Relaxed structures: Si6C5Ge

The amount of Sb in Si6C5Ge was varied, by putting it in place of one Si atom (site 5 of 6) in cells of 24 and 12 atoms. In each cell the atoms and the lattice relaxed.

Si6C5Ge (Cm), relaxed in PBEsol (VASP):
{"group": "Cm", "cell": {"a": 16.927, "b": 3.146, "c": 5.28, "beta": 90.21}, "sites": [["C", "2a", 0.0553, 0.5, 0.6214], ["C", "2a", 0.1029, 0, 0.125], ["C", "2a", 0.2154, 0, 0.6275], ["C", "2a", 0.3942, 0.5, 0.6209], ["C", "2a", 0.452, 0, 0.1202], ["Ge", "2a", 0.2828, 0.5, 0.1372], ["Si", "2a", 0.0549, 0.5, 0.9942], ["Si", "2a", 0.109, 0, 0.4926], ["Si", "2a", 0.202, 0, 0.9775], ["Si", "2a", 0.2776, 0.5, 0.5631], ["Si", "2a", 0.4067, 0.5, 0.9807], ["Si", "2a", 0.4471, 0, 0.4897]]}

Sb substituting for Si (site 5 of 6) in Si6C5Ge (Cm), 8.33% Sb, relaxed in PBEsol (VASP):
24
Lattice="0.0011 3.179 5.3493 -0.0074 3.1807 -5.3503 -8.6043 -1.5814 -0.0066" pbc="T T T"
C -1.78 3.205 -4.644
Sb -7.73 3.184 -2.775
Si -1.941 3.173 -2.696
Si -4.742 1.571 -2.342
C -6.663 1.473 -1.994
C -0.963 1.595 -2.05
C -3.731 3.166 -1.974
C -1.208 4.772 -1.908
Si -3.454 -0.01 -0.122
Si -6.956 1.601 -0.124
Si -0.99 1.593 -0.073
Si -3.475 3.192 -0.117
Si -6.965 4.779 -0.131
Si -1.013 4.772 0.024
C -7.798 0.011 0.411
C -7.796 3.189 0.592
Ge -4.842 1.582 0.735
C -1.784 3.16 0.7
Ge -4.858 4.779 0.737
Si -7.678 3.188 2.605
Si -1.919 3.191 2.651
Si -4.711 1.614 3.005
C -6.652 1.719 3.35
C -3.685 3.201 3.372

Sb substituting for Si (site 5 of 6) in Si6C5Ge (Cm), 16.7% Sb, relaxed in PBEsol (VASP):
12
Lattice="-0.0565 -3.1715 -0.0285 -0.0316 0.0497 5.4578 -8.8299 1.4309 0.0654" pbc="T T T"
C -8.037 -0.161 0.352
Ge -5.022 -1.655 0.782
C -1.843 -0.08 0.793
Sb -7.949 0.025 2.658
Si -2.059 -0.071 2.779
Si -4.855 -1.582 3.078
C -1.386 -1.682 3.548
C -6.689 -1.553 3.496
C -3.837 -0.022 3.489
Si -7.189 -1.684 5.291
Si -1.116 -1.622 5.44
Si -3.55 -0.022 5.356
